Relaxed structures: Sr2In3

Films of Sr2In3 with (100) faces were cut to different thicknesses. Each has the bulk's composition, and bare surfaces. The in-plane lattice was held at the bulk's, and all atoms relaxed.

The (100) surface of Sr2In3 (Fdd2), 5.6 Å film, relaxed in r2SCAN:
10
Lattice="6.7024 0 0 -3.3512 8.3682 0 0 0 17.5639" pbc="T T F"
Sr 5.018 1.178 6.55
In 1.665 2.387 6.863
In 1.823 5.926 7.666
Sr -1.646 7.349 7.84
In -0.435 4.081 7.896
Sr 3.38 3.165 9.724
In 1.241 8.265 9.668
In 0.147 1.742 9.898
In 3.341 6.571 10.701
Sr -0.009 5.362 11.014

The (100) surface of Sr2In3 (Fdd2), 5.6 Å film, relaxed in PBEsol:
10
Lattice="6.6159 0 0 -3.308 8.2582 0 0 0 17.5639" pbc="T T F"
Sr 4.969 1.153 6.58
In 1.675 2.412 6.923
In 1.82 5.795 7.691
Sr -1.616 7.259 7.79
In -0.507 4.028 7.928
In 1.147 8.157 9.636
Sr 3.346 3.129 9.774
In 0.166 1.666 9.873
In 3.329 6.541 10.641
Sr 0.007 5.282 10.984

The (100) surface of Sr2In3 (Fdd2), 8.5 Å film, relaxed in r2SCAN:
15
Lattice="6.7024 0 0 -3.3512 8.3682 0 0 0 20.3843" pbc="T T F"
Sr 5.01 1.013 6.596
In 1.62 1.801 6.836
In -0.026 3.909 7.753
Sr -1.598 6.991 7.753
In 1.753 6.324 8.172
Sr 3.401 3.432 9.288
In 0.005 1.462 9.661
In 3.971 0 10.192
In 3.356 6.906 10.723
Sr 0.05 4.936 11.097
In 5.104 2.045 12.212
Sr 1.753 1.377 12.631
In 3.326 4.459 12.631
In -1.732 6.567 13.549
Sr 1.659 7.355 13.788

The (100) surface of Sr2In3 (Fdd2), 8.5 Å film, relaxed in PBEsol:
15
Lattice="6.6159 0 0 -3.308 8.2582 0 0 0 20.3843" pbc="T T F"
Sr 4.998 1.073 6.697
In 1.676 1.714 6.896
Sr -1.663 6.777 7.562
In 0.051 3.892 7.79
In 1.639 6.407 8.465
Sr 3.34 3.497 9.273
In 0.291 1.404 9.656
In 3.322 0 10.192
In 3.599 6.855 10.728
Sr 0.032 4.761 11.111
In 4.947 1.851 11.92
In 3.359 4.366 12.594
Sr 1.645 1.481 12.822
In -1.631 6.544 13.488
Sr 1.69 7.186 13.687

The (100) surface of Sr2In3 (Fdd2), 11.3 Å film, relaxed in r2SCAN:
20
Lattice="6.7024 0 0 -3.3512 8.3682 0 0 0 23.2047" pbc="T T F"
Sr 4.992 1.076 6.633
In 1.658 2.538 6.756
In -0.516 4.245 7.568
In 1.794 6.029 7.553
Sr -1.728 7.428 8.182
In 0.028 1.915 9.477
Sr 3.41 3.239 9.489
In 1.322 8.24 10.13
Sr 0.084 5.041 10.991
In 3.483 6.273 10.969
Sr 1.759 0.857 12.214
In 5.158 2.089 12.235
In 2.998 4.056 13.075
In -1.648 6.1 13.728
Sr 1.735 7.423 13.716
Sr -0.053 3.243 15.023
In 1.159 0.061 15.636
In 3.47 1.844 15.652
In -0.018 6.722 16.449
Sr 3.316 5.261 16.572

The (100) surface of Sr2In3 (Fdd2), 11.3 Å film, relaxed in PBEsol:
20
Lattice="6.6159 0 0 -3.308 8.2582 0 0 0 23.2047" pbc="T T F"
Sr 4.94 1.053 6.71
In 1.648 2.55 6.83
In -0.573 4.212 7.624
In 1.825 5.925 7.715
Sr -1.668 7.373 8.202
In 0.036 1.875 9.517
Sr 3.366 3.149 9.547
In 1.262 8.133 10.157
In 3.428 6.196 10.919
Sr 0.075 4.954 10.989
Sr 1.729 0.825 12.216
In 5.082 2.066 12.285
In 2.916 4.004 13.048
In -1.618 6.004 13.687
Sr 1.712 7.278 13.657
Sr -0.014 3.244 15.003
In 3.479 1.796 15.49
In 1.08 0.083 15.581
In -0.006 6.679 16.375
Sr 3.286 5.182 16.495
